Computed properties of MgZnGe2O4 (Cm)

This crystal was derived from MgSnO2 (Pm; itself made from SnO by substitution) by replacing Sn by Ge, then replacing 50% of the Mg by Zn in an ordered pattern, then rearranging the Mg and Ge atoms into a pattern of space group Cm.

r2SCAN: meta-GGA DFT (VASP), gave the structure
HSE06@PBE: hybrid DFT (GPAW), at the r2SCAN geometry
PBEsol: plane-wave DFT (VASP), relaxed for itself

Computing times, on virtual CPUs of a shared server
Method | k-points | One run
r2SCAN (VASP) | 5×5×4 | not given
r2SCAN (GPAW) | 5×5×4 | 20 min on 8 CPUs
PBEsol (VASP) | 5×5×4 | not given
mBJ (VASP) | 5×5×4 | not given
HSE06@PBE (GPAW) | 3×3×2 | 4.5 min on 4 CPUs
One run is the wall time to compute the 16-atom cell from scratch, at fixed geometry with those k-points, plus any analysis of its bands, orbitals and charges, which differs between methods.

The HSE06@PBE k-mesh misses a band edge, which was reached by a step of 0.22 eV along the r2SCAN bands.

data_MgZnGe2O4
_symmetry_space_group_name_H-M 'Cm'
_symmetry_Int_Tables_number 8
_cell_length_a 11.048
_cell_length_b 6.14
_cell_length_c 6.093
_cell_angle_alpha 90
_cell_angle_beta 94.13
_cell_angle_gamma 90
loop_
_atom_site_label
_atom_site_fract_x
_atom_site_fract_y
_atom_site_fract_z
O1 0.5425 0 0.0858
O2 0.0851 0 0.0979
O3 0.4764 0.264 0.7311
O4 0.7336 0 0.8208
O5 0.2698 0 0.7473
O6 0.2324 0.2744 0.3902
Zn1 0.1545 0.2421 0.6783
Mg1 0.718 0 0.1491
Ge1 0.2523 0 0.2157
Mg2 0.8521 0 0.593
Ge2 0.4052 0 0.5824
Ge3 0.4574 0.2613 0.0545

Property | r2SCAN | HSE06@PBE | PBEsol
Band gap (eV) | 1.40 | 1.85 | 1.16
Formation energy (eV/atom) | −1.585 | n/a | −1.518
Volume per atom (Å³) | 12.88 | n/a | 12.84
Harmonic-mean electron mass (m_e) | n/a | n/a | 0.637

In r2SCAN the gap is nearly direct in this ordered cell; the valence edge is mainly Ge s and O p.

At 0 K, the machine-learned potential MACE-MPA-0 finds almost no stiffness against one strain. In r2SCAN another ordering, of space group Pm, lies 100 meV/atom lower.